Relaxed structures: CrPd3

In CrPd3, every Pd atom was replaced by Co, Cu or Au. Each began in the structure of CrPd3, and the atoms and the lattice relaxed within its symmetry.

CrPd3 (Pm-3m), spin-polarized, relaxed in optB86b-vdW (VASP):
{"group": "Pm-3m", "cell": {"a": 3.873}, "sites": [["Cr", "1a", 0, 0, 0], ["Pd", "3c", 0, 0.5, 0.5]]}

CrPd3 (Pm-3m), spin-polarized, relaxed in OFR2 (VASP):
{"group": "Pm-3m", "cell": {"a": 3.859}, "sites": [["Cr", "1a", 0, 0, 0], ["Pd", "3c", 0, 0.5, 0.5]]}

CrPd3 (Pm-3m), spin-polarized, relaxed in HSE03 (our DFT code) (doubtful):
{"group": "Pm-3m", "cell": {"a": 3.913}, "sites": [["Cr", "1a", 0, 0, 0], ["Pd", "3c", 0, 0.5, 0.5]]}

CrCo3 (Pm-3m), spin-polarized, relaxed in r2SCAN (our DFT code):
{"group": "Pm-3m", "cell": {"a": 3.598}, "sites": [["Co", "3c", 0, 0.5, 0.5], ["Cr", "1a", 0, 0, 0]]}

CrCo3 (Pm-3m), spin-polarized, relaxed in HSE06 (our DFT code):
{"group": "Pm-3m", "cell": {"a": 3.71}, "sites": [["Co", "3c", 0, 0.5, 0.5], ["Cr", "1a", 0, 0, 0]]}

CrCu3 (Pm-3m), spin-polarized, relaxed in r2SCAN (our DFT code):
{"group": "Pm-3m", "cell": {"a": 3.685}, "sites": [["Cr", "1a", 0, 0, 0], ["Cu", "3c", 0, 0.5, 0.5]]}

CrCu3 (Pm-3m), spin-polarized, relaxed in optB86b-vdW (VASP):
{"group": "Pm-3m", "cell": {"a": 3.685}, "sites": [["Cr", "1a", 0, 0, 0], ["Cu", "3c", 0, 0.5, 0.5]]}

CrCu3 (Pm-3m), spin-polarized, relaxed in OFR2 (VASP):
{"group": "Pm-3m", "cell": {"a": 3.659}, "sites": [["Cr", "1a", 0, 0, 0], ["Cu", "3c", 0, 0.5, 0.5]]}

CrCu3 (Pm-3m), spin-polarized, relaxed in HSE06 (our DFT code):
{"group": "Pm-3m", "cell": {"a": 3.755}, "sites": [["Cr", "1a", 0, 0, 0], ["Cu", "3c", 0, 0.5, 0.5]]}

CrAu3 (Pm-3m), spin-polarized, not the ground state, relaxed in r2SCAN (our DFT code):
{"group": "Pm-3m", "cell": {"a": 4.094}, "sites": [["Au", "3c", 0, 0.5, 0.5], ["Cr", "1a", 0, 0, 0]]}

CrAu3 (Pm-3m), spin-polarized, not the ground state, relaxed in optB86b-vdW (VASP):
{"group": "Pm-3m", "cell": {"a": 4.08}, "sites": [["Au", "3c", 0, 0.5, 0.5], ["Cr", "1a", 0, 0, 0]]}

CrAu3 (Pm-3m), spin-polarized, not the ground state, relaxed in OFR2 (VASP):
{"group": "Pm-3m", "cell": {"a": 4.057}, "sites": [["Au", "3c", 0, 0.5, 0.5], ["Cr", "1a", 0, 0, 0]]}

CrAu3 (Pm-3m), spin-polarized, not the ground state, relaxed in HSE03 (our DFT code):
{"group": "Pm-3m", "cell": {"a": 4.113}, "sites": [["Au", "3c", 0, 0.5, 0.5], ["Cr", "1a", 0, 0, 0]]}

CrAu3 (Pm-3m), spin-polarized, not the ground state, relaxed in HSE06 (our DFT code):
{"group": "Pm-3m", "cell": {"a": 4.11}, "sites": [["Au", "3c", 0, 0.5, 0.5], ["Cr", "1a", 0, 0, 0]]}

CrCo3 (Pm-3m), held on the lattice of CrPd3, spin-polarized, relaxed in r2SCAN (our DFT code):
{"group": "Pm-3m", "cell": {"a": 3.894}, "sites": [["Co", "3c", 0, 0.5, 0.5], ["Cr", "1a", 0, 0, 0]]}

CrCo3 (Pm-3m), held on the lattice of CrPd3, spin-polarized, relaxed in PBEsol (our DFT code):
{"group": "Pm-3m", "cell": {"a": 3.844}, "sites": [["Co", "3c", 0, 0.5, 0.5], ["Cr", "1a", 0, 0, 0]]}

CrCo3 (Pm-3m), held on the lattice of CrPd3, spin-polarized, relaxed in optB86b-vdW (VASP):
{"group": "Pm-3m", "cell": {"a": 3.873}, "sites": [["Co", "3c", 0, 0.5, 0.5], ["Cr", "1a", 0, 0, 0]]}

CrCo3 (Pm-3m), held on the lattice of CrPd3, spin-polarized, relaxed in OFR2 (VASP):
{"group": "Pm-3m", "cell": {"a": 3.859}, "sites": [["Co", "3c", 0, 0.5, 0.5], ["Cr", "1a", 0, 0, 0]]}

CrCo3 (Pm-3m), held on the lattice of CrPd3, spin-polarized, relaxed in HSE06 (our DFT code):
{"group": "Pm-3m", "cell": {"a": 3.912}, "sites": [["Co", "3c", 0, 0.5, 0.5], ["Cr", "1a", 0, 0, 0]]}
